Computed properties of GaClBrI (P21/m)

GaClBrI was modelled from BClBrI (P21/m) by replacing B by Ga.

We optimised the atoms and lattice with plane-wave HSE06+D3 in VASP, keeping the symmetry. We then ran the hybrid DD-RSH-CAM+SOC (our DFT code) on the result. For comparison we relaxed it with r2SCAN+D3(BJ) (our DFT code).

Computing times, on virtual CPUs of a shared AMD EPYC server
Method | k-points | One run
HSE06+D3 (VASP) | 2×2×2 | not given
r2SCAN+D3(BJ) (our DFT code) | 6×5×6 | 2 min on 1 CPU
SCAN (GPAW) | 6×5×6 | not given
DD-RSH-CAM+SOC (our DFT code) | 2×2×2 | 3.9 min on 2 CPUs
HSE06+BSE (VASP) | 4×3×4 | not given
One run is the wall time to compute the 8-atom cell from scratch, at fixed geometry with those k-points, plus any analysis of its bands, orbitals and charges, which differs between methods. One run of DD-RSH-CAM+SOC (our DFT code) leaves out the run for its permittivity. Semilocal runs correct the energies, forces and stresses of HSE06+D3 (VASP) for a coarse k-mesh, and a single run's time leaves them out. The time of a method with +BSE in its name includes its semilocal bands and screening, but not the run whose gap it borrows.

A machine-learned potential finds that this structure, once disturbed, distorts and gains at least 39 meV per atom. The formation energy's elemental references include the Br2 molecule and the I2 molecule. HSE06+D3 (VASP): In tests on layered crystals, this functional mostly had a layer's own lattice within 1%, but put the layers 2 to 3% too far apart. DD-RSH-CAM is a range-separated dielectric-dependent hybrid on PBE, with full exact exchange at short range and a share 1/ε∞ at long range. Its range is here the published mean, and isn't fitted. By the cell's electronic permittivity in r2SCAN, 1/ε∞ is 35.7%. The HSE06+D3 k-mesh is coarse, which can put its gap about 0.1 eV off.

The crystal is monoclinic (P21/m). Its primitive cell in extended XYZ format, in Å:
8
Lattice="7.3144 0 0.2129 0 7.2237 0 -3.4347 0 5.9969" pbc="T T T"
Ga -0.091 5.418 2.249
Ga 3.971 1.806 3.961
Cl 5.096 5.418 2.427
Cl -1.216 1.806 3.783
Br 0.975 5.418 0.259
Br 2.905 1.806 5.951
I 1.126 5.418 4.367
I 2.754 1.806 1.843

Method | Band gap (eV) | Formation energy (eV/atom) | Volume per atom (Å³) | Harmonic-mean electron mass (m_e)
HSE06+D3 | 4.22 | n/a | 40.27 | n/a
r2SCAN+D3(BJ) | 3.35 | −1.015 | 35.56 | 0.583
DD-RSH-CAM+SOC | 5.74 | n/a | n/a | n/a

In HSE06+D3 the gap is nearly direct. HLE16 in the program VASP disagrees on the harmonic-mean electron mass, giving 1.847 m_e. Local-orbital LDA in the program CP2K disagrees on the volume per atom, giving 31.63 Å³. LDA in the program VASP has no result, as its relaxation didn't settle in 14 steps. LDA in the program GPAW has no result, as its relaxation didn't settle in 14 steps. Excitons were added by the Bethe-Salpeter equation (HSE06+BSE, in VASP), on r2SCAN bands moved rigidly to the gap of HSE06+D3. In tests, such excitons' binding energies lay 10 to 90% above those of published calculations. The ions are held still. In a polar crystal their screening weakens the real binding, at times severalfold if it is well under 1 eV. HSE06's gap is often 1 to 3 eV too narrow in a wide-gap crystal, and about 1 eV in a thin film, which puts the excitons too low by as much, and an index up to 15% too high. In HSE06+BSE, the lowest direct exciton's binding energy is 1.84 eV and the lowest bright exciton's energy is 2.94 eV. The binding energy counts from the smallest direct gap, and that exciton is dark or weak.

At 0 K, HSE06+D3 finds no imaginary vibration at the zone centre, though rVV10 in our DFT code finds almost no stiffness against one strain.